Relaxed structures: Mg2SiO4

In Mg2SiO4, one Si atom in 4 was replaced by C, Ag or Pb. All runs used one cell of 28 atoms, in which the atoms and the lattice relaxed.

Mg2SiO4 (P-3m1), relaxed in vdW-DF2 (VASP):
{"group": "P-3m1", "cell": {"a": 6.044, "c": 4.858}, "sites": [["Mg", "1a", 0, 0, 0], ["Mg", "3f", 0, 0.5, 0.5], ["O", "2d", "1/3", "2/3", 0.2654], ["O", "6i", 0.1889, 0.3779, 0.7763], ["Si", "2d", "1/3", "2/3", 0.9284]]}

C substituting for Si in Mg2SiO4 (P-3m1), 1 in 4, relaxed in r2SCAN (VASP):
28
Lattice="5.9058 0 0 -2.9529 5.1146 0 0 0 9.3822" pbc="T T T"
C 0 3.41 0.375
O 0 2.083 0.942
O -1.149 4.073 0.942
O 1.149 4.073 0.942
O 2.953 1.705 1.272
Mg -1.453 2.571 2.299
Mg 1.453 2.571 2.299
Mg 0 5.088 2.299
O 0 3.41 3.452
O 1.655 0.955 3.624
O 4.251 0.955 3.624
O 2.953 3.204 3.624
Si 2.953 1.705 4.338
Mg 0 0 4.706
Si 0 3.41 5.059
O 0 1.925 5.791
O -1.286 4.152 5.791
O 1.286 4.152 5.791
O 2.953 1.705 5.949
Mg -1.465 2.564 7.095
Mg 1.465 2.564 7.095
Mg 0 5.101 7.095
O 1.662 0.96 8.335
O 4.244 0.96 8.335
O 2.953 3.195 8.335
O 0 3.41 8.364
Si 2.953 1.705 9.055
Mg 0 0 9.211

C substituting for Si in Mg2SiO4 (P-3m1), 1 in 4, relaxed in PBEsol (VASP):
28
Lattice="5.9215 0 0 -2.9607 5.1282 0 0 0 9.4132" pbc="T T T"
C 0 3.419 0.372
O 0 2.092 0.938
O -1.149 4.082 0.938
O 1.149 4.082 0.938
O 2.961 1.709 1.284
Mg -1.457 2.578 2.306
Mg 1.457 2.578 2.306
Mg 0 5.101 2.306
O 0 3.419 3.456
O 1.655 0.956 3.637
O 4.266 0.956 3.637
O 2.961 3.217 3.637
Si 2.961 1.709 4.356
Mg 0 0 4.722
Si 0 3.419 5.073
O 0 1.925 5.81
O -1.293 4.166 5.81
O 1.293 4.166 5.81
O 2.961 1.709 5.978
Mg -1.467 2.572 7.12
Mg 1.467 2.572 7.12
Mg 0 5.113 7.12
O 1.663 0.96 8.365
O 4.259 0.96 8.365
O 2.961 3.208 8.365
O 0 3.419 8.392
Si 2.961 1.709 9.088
Mg 0 0 9.241

C substituting for Si in Mg2SiO4 (P-3m1), 1 in 4, relaxed in vdW-DF2 (VASP):
28
Lattice="6.024 0 0 -3.012 5.2169 0 0 0 9.5475" pbc="T T T"
C 0 3.478 0.376
O 0 2.125 0.967
O -1.172 4.154 0.967
O 1.172 4.154 0.967
O 3.012 1.739 1.29
Mg -1.482 2.622 2.338
Mg 1.482 2.622 2.338
Mg 0 5.189 2.338
O 0 3.478 3.518
O 1.695 0.979 3.687
O 4.329 0.979 3.687
O 3.012 3.259 3.687
Si 3.012 1.739 4.418
Mg 0 0 4.782
Si 0 3.478 5.146
O 0 1.973 5.898
O -1.303 4.23 5.898
O 1.303 4.23 5.898
O 3.012 1.739 6.05
Mg -1.496 2.614 7.219
Mg 1.496 2.614 7.219
Mg 0 5.206 7.219
O 1.703 0.983 8.48
O 4.321 0.983 8.48
O 3.012 3.25 8.48
O 0 3.478 8.515
Si 3.012 1.739 9.22
Mg 0 0 9.358

Ag substituting for Si in Mg2SiO4 (P-3m1), 1 in 4, spin-polarized, relaxed in r2SCAN (VASP):
28
Lattice="5.9548 -0.015 0.1614 -2.9898 5.1777 -0.0703 0.266 0.02 9.7846" pbc="T T T"
Ag 0.609 3.754 0.086
Mg -2.675 5.094 0.258
O -1.051 4.217 1.149
O 0.18 1.681 1.425
O 3.03 1.717 1.366
O 1.733 4.354 1.573
Mg -1.357 2.613 2.362
Mg 3.132 0 2.588
Mg 1.602 2.614 2.598
O 0.07 3.462 3.616
O 1.799 0.985 3.885
O 4.375 0.995 3.934
O 3.097 3.223 3.9
Si 3.077 1.739 4.621
Mg 3.039 5.167 4.931
Si 0.06 3.464 5.225
O 0.046 1.945 5.909
O -1.255 4.206 5.918
O 1.352 4.199 5.956
O 3.01 1.738 6.257
Mg 1.461 2.511 7.294
Mg 0.026 5.184 7.279
Mg 4.513 2.54 7.353
O -0.043 3.436 8.202
O 4.266 1.054 8.691
O 1.749 0.982 8.812
O 2.794 3.29 8.956
Si 3.051 1.72 9.548

Ag substituting for Si in Mg2SiO4 (P-3m1), 1 in 4, spin-polarized, relaxed in PBEsol (VASP):
28
Lattice="5.9675 -0.0111 0.1598 -2.9934 5.1717 -0.0525 0.2636 0.0521 9.7972" pbc="T T T"
Ag 0.598 3.726 0.113
Mg -2.716 5.168 0.271
O -1.061 4.257 1.15
O 3.047 1.727 1.389
O 0.213 1.798 1.352
O 1.728 4.38 1.576
Mg -1.343 2.614 2.35
Mg 3.132 0.019 2.595
Mg 1.605 2.624 2.602
O 0.071 3.472 3.627
O 1.805 0.996 3.901
O 4.397 1.007 3.942
O 3.109 3.249 3.913
Si 3.093 1.756 4.635
Mg 3.051 5.175 4.952
Si 0.063 3.468 5.244
O 0.054 1.94 5.929
O -1.261 4.205 5.95
O 1.359 4.208 5.987
O 3.025 1.747 6.281
Mg 1.474 2.525 7.317
Mg 0.018 5.183 7.317
Mg 4.53 2.532 7.372
O -0.047 3.426 8.242
O 4.279 1.053 8.739
O 1.755 0.985 8.797
O 2.769 3.308 8.984
Si 3.039 1.732 9.581

Ag substituting for Si in Mg2SiO4 (P-3m1), 1 in 4, spin-polarized, relaxed in vdW-DF2 (VASP):
28
Lattice="6.0973 -0.0475 0.1636 -3.0893 5.2996 -0.0753 0.2704 0.0111 9.9861" pbc="T T T"
Ag 0.582 3.824 0.086
Mg -2.757 5.24 0.307
O -1.137 4.313 1.214
O 3.086 1.731 1.385
O 0.165 1.727 1.464
O 1.743 4.442 1.623
Mg -1.399 2.655 2.404
Mg 1.619 2.647 2.644
Mg 0.11 5.273 2.574
O 0.064 3.524 3.689
O 1.837 0.987 3.964
O 4.445 1 4.015
O 3.146 3.259 3.977
Si 3.13 1.757 4.716
Mg 3.083 5.247 5.022
Si 0.059 3.528 5.318
O 0.055 1.984 6.019
O -1.28 4.271 6.028
O 1.366 4.28 6.065
O 3.069 1.753 6.379
Mg 1.5 2.559 7.434
Mg 3.073 -0.015 7.496
Mg 4.631 2.535 7.48
O -0.046 3.497 8.329
O 4.334 1.07 8.853
O 1.79 0.98 9.006
O 2.858 3.331 9.141
Si 3.117 1.741 9.744

Pb substituting for Si in Mg2SiO4 (P-3m1), 1 in 4, relaxed in r2SCAN (VASP):
28
Lattice="5.9807 0 0 -2.9903 5.1794 0 0 0 9.8844" pbc="T T T"
Pb 0 3.453 0.206
Mg 0 0 0.273
O 2.99 1.726 1.271
O 0 1.746 1.379
O -1.479 4.307 1.379
O 1.479 4.307 1.379
Mg 2.99 0.009 2.539
Mg 1.503 2.585 2.539
Mg 4.477 2.585 2.539
O 0 3.453 3.643
O 1.704 0.984 3.866
O 4.277 0.984 3.866
O 2.99 3.212 3.866
Si 2.99 1.726 4.579
Mg 0 0 4.874
Si 0 3.453 5.258
O 0 1.945 5.957
O -1.306 4.207 5.957
O 1.306 4.207 5.957
O 2.99 1.726 6.215
Mg 2.99 0.035 7.287
Mg 1.526 2.572 7.287
Mg 4.455 2.572 7.287
O 0 3.453 8.127
O 1.696 0.979 8.794
O 4.284 0.979 8.794
O 2.99 3.221 8.794
Si 2.99 1.726 9.523

Pb substituting for Si in Mg2SiO4 (P-3m1), 1 in 4, relaxed in PBEsol (VASP):
28
Lattice="5.9932 0 0 -2.9966 5.1903 0 0 0 9.91" pbc="T T T"
Pb 0 3.46 0.207
Mg 0 0 0.255
O 2.997 1.73 1.284
O 0 1.747 1.377
O -1.484 4.317 1.377
O 1.484 4.317 1.377
Mg 2.997 0.01 2.543
Mg 1.507 2.59 2.543
Mg 4.486 2.59 2.543
O 0 3.46 3.644
O 1.703 0.983 3.877
O 4.291 0.983 3.877
O 2.997 3.224 3.877
Si 2.997 1.73 4.594
Mg 0 0 4.889
Si 0 3.46 5.27
O 0 1.944 5.974
O -1.313 4.218 5.974
O 1.313 4.218 5.974
O 2.997 1.73 6.24
Mg 2.997 0.036 7.31
Mg 1.529 2.577 7.31
Mg 4.464 2.577 7.31
O 0 3.46 8.148
O 1.695 0.979 8.818
O 4.298 0.979 8.818
O 2.997 3.233 8.818
Si 2.997 1.73 9.553

Pb substituting for Si in Mg2SiO4 (P-3m1), 1 in 4, relaxed in vdW-DF2 (VASP):
28
Lattice="6.1126 0 0 -3.0563 5.2937 0 0 0 10.0793" pbc="T T T"
Pb 0 3.529 0.202
Mg 0 0 0.318
O 3.056 1.765 1.288
O 0 1.78 1.427
O -1.515 4.404 1.427
O 1.515 4.404 1.427
Mg 3.056 0.01 2.594
Mg 1.536 2.642 2.594
Mg 4.576 2.642 2.594
O 0 3.529 3.714
O 1.753 1.012 3.941
O 4.359 1.012 3.941
O 3.056 3.269 3.941
Si 3.056 1.765 4.673
Mg 0 0 4.974
Si 0 3.529 5.351
O 0 1.998 6.065
O -1.326 4.295 6.065
O 1.326 4.295 6.065
O 3.056 1.765 6.335
Mg 3.056 0.038 7.426
Mg 1.561 2.628 7.426
Mg 4.552 2.628 7.426
O 0 3.529 8.26
O 1.745 1.007 8.963
O 4.368 1.007 8.963
O 3.056 3.279 8.963
Si 3.056 1.765 9.709
